Relaxed structures: ScZr2Ni2

Films of ScZr2Ni2 were cut with (100) or (101) faces. Each has the bulk's composition, and bare surfaces. Indices refer to the conventional cell of the ordered crystal (P4/mbm). The in-plane lattice was held at the bulk's, and all atoms relaxed.

ScZr2Ni2 (P4/mbm), relaxed in PBEsol:
{"group": "P4/mbm", "cell": {"a": 7.253, "c": 3.265}, "sites": [["Ni", "4g", 0.1234, 0.3766, 0], ["Sc", "2a", 0, 0, 0], ["Zr", "4h", 0.1674, 0.6674, 0.5]]}

The (100) surface of ScZr2Ni2 (P4/mbm), 10.9 Å film, relaxed in r2SCAN:
15
Lattice="7.3296 0 0 0 3.2893 0 0 0 22.6818" pbc="T T F"
Zr 4.736 1.645 6.853
Ni 2.728 0 6.99
Sc 0.048 0 7.28
Ni 4.531 0 8.739
Zr 2.218 1.645 8.931
Zr 6.3 1.645 9.917
Ni 0.955 0 10.51
Sc 3.665 0 11.341
Ni 6.375 0 12.172
Zr 1.029 1.645 12.765
Zr 5.111 1.645 13.751
Ni 2.799 0 13.943
Sc 7.282 0 15.402
Ni 4.601 0 15.691
Zr 2.594 1.645 15.829

The (100) surface of ScZr2Ni2 (P4/mbm), 10.9 Å film, relaxed in PBEsol:
15
Lattice="7.2535 0 0 0 3.265 0 0 0 22.6818" pbc="T T F"
Zr 4.702 1.633 6.877
Ni 2.701 0 7.015
Sc 0.051 0 7.341
Ni 4.483 0 8.756
Zr 2.204 1.633 8.957
Zr 6.23 1.633 9.929
Ni 0.944 0 10.52
Sc 3.627 0 11.341
Ni 6.31 0 12.162
Zr 1.024 1.633 12.753
Zr 5.05 1.633 13.725
Ni 2.77 0 13.926
Sc 7.202 0 15.341
Ni 4.552 0 15.667
Zr 2.551 1.633 15.805

The (101) surface of ScZr2Ni2 (P4/mbm), 10.4 Å film, relaxed in r2SCAN:
35
Lattice="7.3296 0 0 0 8.0338 0 0 0 22.9314" pbc="T T F"
Zr 6.151 1.829 6.676
Ni 2.886 6.141 6.826
Sc 0.186 6.965 6.932
Ni 4.81 7.637 7.308
Zr 1.299 4.058 7.691
Ni 0.854 1.273 7.986
Zr 4.853 4.932 8.073
Sc 3.526 1.893 8.176
Ni 6.43 2.935 8.807
Zr 2.478 7.111 9.043
Zr 6.053 0.277 9.433
Ni 2.73 4.48 9.679
Sc 7.288 5.427 10.04
Zr 1.297 2.329 10.382
Ni 4.59 6.113 10.411
Zr 4.821 3.441 10.879
Ni 0.899 7.81 11.139
Sc 3.665 0.631 11.466
Ni 6.431 1.486 11.792
Zr 2.509 5.855 12.052
Ni 2.74 3.182 12.521
Zr 6.032 6.966 12.549
Sc 0.042 3.868 12.892
Ni 4.599 4.816 13.252
Zr 1.276 0.985 13.498
Zr 4.852 2.184 13.889
Ni 0.899 6.361 14.124
Sc 3.803 7.403 14.756
Zr 2.476 4.363 14.858
Ni 6.476 8.022 14.946
Zr 6.03 5.237 15.24
Ni 2.52 1.658 15.623
Sc 7.144 2.331 15.999
Ni 4.443 3.155 16.106
Zr 1.178 7.467 16.255

The (101) surface of ScZr2Ni2 (P4/mbm), 10.4 Å film, relaxed in PBEsol:
35
Lattice="7.2535 0 0 0 7.9545 0 0 0 22.9314" pbc="T T F"
Zr 6.054 1.764 6.715
Ni 2.819 5.999 6.88
Sc 0.181 6.867 6.972
Ni 4.704 7.534 7.358
Zr 1.228 3.978 7.699
Ni 0.836 1.241 8.027
Zr 4.848 4.871 8.076
Sc 3.485 1.897 8.231
Ni 6.352 2.871 8.851
Zr 2.452 7.061 9.056
Zr 5.984 0.254 9.456
Ni 2.725 4.462 9.632
Sc 7.226 5.373 10.05
Zr 1.287 2.336 10.402
Ni 4.539 6.063 10.388
Zr 4.775 3.418 10.892
Ni 0.883 7.734 11.139
Sc 3.627 0.625 11.466
Ni 6.37 1.47 11.792
Zr 2.478 5.785 12.039
Ni 2.715 3.14 12.543
Zr 5.966 6.868 12.529
Sc 0.028 3.831 12.881
Ni 4.528 4.741 13.3
Zr 1.269 0.995 13.476
Zr 4.801 2.143 13.876
Ni 0.901 6.333 14.081
Sc 3.769 7.307 14.7
Ni 6.418 0.008 14.904
Zr 2.406 4.332 14.855
Zr 6.025 5.226 15.232
Ni 2.55 1.669 15.573
Sc 7.072 2.337 15.96
Ni 4.435 3.205 16.051
Zr 1.2 7.44 16.217
